Relaxed structures: PtPd2Cd

In PtPd2Cd, a fraction x of the Cd atoms was replaced by Tl. Every composition used one cell of 12 atoms with 3 of these sites, and the atoms and the lattice relaxed.

PtPd2Cd (Cmmm), relaxed in r2SCAN (our DFT code):
{"group": "Cmmm", "cell": {"a": 5.761, "b": 5.78, "c": 3.825}, "sites": [["Cd", "2b", 0, 0.5, 0], ["Pd", "4f", 0.25, 0.25, 0.5], ["Pt", "2a", 0, 0, 0]]}

Pt3Pd6TlCd2 (C2/m), relaxed in PBEsol (our DFT code):
{"group": "C2/m", "cell": {"a": 9.578, "b": 5.732, "c": 6.911, "beta": 93.14}, "sites": [["Cd", "4i", 0.1663, 0.5, 0.166], ["Pd", "4f", 0.25, 0.25, 0.5], ["Pd", "8j", 0.0834, 0.2504, 0.8345], ["Pt", "2d", 0, 0.5, 0.5], ["Pt", "4i", 0.1674, 0, 0.1647], ["Tl", "2c", 0, 0, 0.5]]}

Pt3Pd6TlCd2 (C2/m), relaxed in SOGGA (VASP):
{"group": "C2/m", "cell": {"a": 9.55, "b": 5.708, "c": 6.884, "beta": 93.01}, "sites": [["Cd", "4i", 0.1663, 0.5, 0.1659], ["Pd", "4f", 0.25, 0.25, 0.5], ["Pd", "8j", 0.0835, 0.2502, 0.8341], ["Pt", "2d", 0, 0.5, 0.5], ["Pt", "4i", 0.1672, 0, 0.1651], ["Tl", "2c", 0, 0, 0.5]]}

Pt3Pd6TlCd2 (C2/m), relaxed in HSE06 (our DFT code):
{"group": "C2/m", "cell": {"a": 9.537, "b": 5.853, "c": 6.98, "beta": 95.25}, "sites": [["Cd", "4i", 0.1658, 0.5, 0.1647], ["Pd", "4f", 0.25, 0.25, 0.5], ["Pd", "8j", 0.0836, 0.2499, 0.8335], ["Pt", "2d", 0, 0.5, 0.5], ["Pt", "4i", 0.1668, 0, 0.165], ["Tl", "2c", 0, 0, 0.5]]}

Pt3Pd6TlCd2 (C2/m), relaxed in HSE12s (our DFT code):
{"group": "C2/m", "cell": {"a": 9.533, "b": 5.842, "c": 6.974, "beta": 95.14}, "sites": [["Cd", "4i", 0.1657, 0.5, 0.1645], ["Pd", "4f", 0.25, 0.25, 0.5], ["Pd", "8j", 0.0837, 0.2498, 0.8334], ["Pt", "2d", 0, 0.5, 0.5], ["Pt", "4i", 0.1666, 0, 0.1653], ["Tl", "2c", 0, 0, 0.5]]}

Pt3Pd6Tl2Cd (C2/m), relaxed in PBEsol (our DFT code):
{"group": "C2/m", "cell": {"a": 9.629, "b": 5.761, "c": 6.939, "beta": 92.87}, "sites": [["Cd", "2b", 0, 0.5, 0], ["Pd", "4e", 0.25, 0.25, 0], ["Pd", "8j", 0.0831, 0.2502, 0.3327], ["Pt", "2a", 0, 0, 0], ["Pt", "4i", 0.1662, 0.5, 0.6688], ["Tl", "4i", 0.1673, 0, 0.6682]]}

Pt3Pd6Tl2Cd (C2/m), relaxed in HSE12s (our DFT code):
{"group": "C2/m", "cell": {"a": 9.631, "b": 5.829, "c": 6.989, "beta": 93.95}, "sites": [["Cd", "2b", 0, 0.5, 0], ["Pd", "4e", 0.25, 0.25, 0], ["Pd", "8j", 0.083, 0.2495, 0.3336], ["Pt", "2a", 0, 0, 0], ["Pt", "4i", 0.1666, 0.5, 0.6676], ["Tl", "4i", 0.1676, 0, 0.6696]]}

PtPd2Tl (C2/m), relaxed in r2SCAN (our DFT code):
{"group": "C2/m", "cell": {"a": 5.807, "b": 5.806, "c": 3.945, "beta": 90.07}, "sites": [["Pd", "4f", 0.25, 0.25, 0.5], ["Pt", "2a", 0, 0, 0], ["Tl", "2b", 0, 0.5, 0]]}

PtPd2Tl (C2/m), relaxed in PBEsol (our DFT code):
{"group": "C2/m", "cell": {"a": 5.752, "b": 5.752, "c": 3.925, "beta": 90.05}, "sites": [["Pd", "4f", 0.25, 0.25, 0.5], ["Pt", "2a", 0, 0, 0], ["Tl", "2b", 0, 0.5, 0]]}

PtPd2Tl (C2/m), relaxed in SOGGA (VASP):
{"group": "C2/m", "cell": {"a": 5.721, "b": 5.723, "c": 3.914, "beta": 90.05}, "sites": [["Pd", "4f", 0.25, 0.25, 0.5], ["Pt", "2a", 0, 0, 0], ["Tl", "2b", 0, 0.5, 0]]}

PtPd2Tl (C2/m), relaxed in HSE06 (our DFT code):
{"group": "C2/m", "cell": {"a": 5.808, "b": 5.808, "c": 3.924, "beta": 90.05}, "sites": [["Pd", "4f", 0.25, 0.25, 0.5], ["Pt", "2a", 0, 0, 0], ["Tl", "2b", 0, 0.5, 0]]}

PtPd2Tl (C2/m), relaxed in HSE12s (our DFT code):
{"group": "C2/m", "cell": {"a": 5.799, "b": 5.799, "c": 3.922, "beta": 90.05}, "sites": [["Pd", "4f", 0.25, 0.25, 0.5], ["Pt", "2a", 0, 0, 0], ["Tl", "2b", 0, 0.5, 0]]}
